Relaxed structures: PtCd2Zn

In PtCd2Zn, a fraction x of the Cd atoms was replaced by In. Every composition used one cell of 8 atoms with 4 of these sites, and the atoms and the lattice relaxed.

PtIn2Zn (P4/mmm), relaxed in PBEsol (VASP):
{"group": "P4/mmm", "cell": {"a": 3.618, "c": 5.572}, "sites": [["In", "2h", 0.5, 0.5, 0.2537], ["Pt", "1b", 0, 0, 0.5], ["Zn", "1a", 0, 0, 0]]}
